Hexagonal Ba3SrH6N2Se12 from first principles

Ba3SrH6N2Se12 was derived from Ba2H3NO6 (P-62m) by replacing O by Se, then replacing 25% of the Ba by Sr in an ordered pattern.

We optimised the atoms and lattice with plane-wave r2SCAN, keeping the symmetry. For comparison we relaxed it with PBE and the machine-learned potential PET-MAD-S 1.6+D3(BJ).

Computing times, on virtual CPUs of a shared Intel Xeon (Granite Rapids) server
Method | k-points | One run
r2SCAN | 3×3×3 | 86 s on 2 CPUs
PBE | 3×3×3 | 97 s on 1 CPU
PET-MAD-S 1.6+D3(BJ) | n/a | under 1 s on 1 CPU
One run is the wall time to compute the 24-atom cell from scratch, at fixed geometry with those k-points, plus any analysis of its bands, orbitals and charges, which differs between methods.

data_Ba3SrH6N2Se12
_symmetry_space_group_name_H-M 'P-6'
_symmetry_Int_Tables_number 174
_cell_length_a 8.554
_cell_length_b 8.554
_cell_length_c 9.091
_cell_angle_alpha 90
_cell_angle_beta 90
_cell_angle_gamma 120
loop_
_atom_site_label
_atom_site_fract_x
_atom_site_fract_y
_atom_site_fract_z
H1 0.0042 0.3084 0.2437
N1 0 0 0
N2 0 0 0.5
Se1 0.2125 0.2161 0
Se2 0.2141 0.2137 0.5
Se3 0.0064 0.4816 0.2444
Sr1 0.3333 0.6667 0
Ba1 0.3333 0.6667 0.5
Ba2 0.6667 0.3333 0
Ba3 0.6667 0.3333 0.5

Property | Method and value
Band gap (eV) | r2SCAN gives 0.32, PBE gives 0.18
Formation energy (eV/atom) | r2SCAN gives −0.591, PBE gives −0.477, PET-MAD-S 1.6+D3(BJ) gives −0.604
Volume per atom (Å³) | r2SCAN gives 24.00, PBE gives 24.43, PET-MAD-S 1.6+D3(BJ) gives 23.15
Harmonic-mean electron mass (m_e) | r2SCAN gives 0.490
Harmonic-mean hole mass (m_e) | r2SCAN gives 1.02

In r2SCAN the gap is indirect.

At 0 K, PBE finds it unstable, with imaginary vibration at the zone centre (down to 52i cm⁻¹).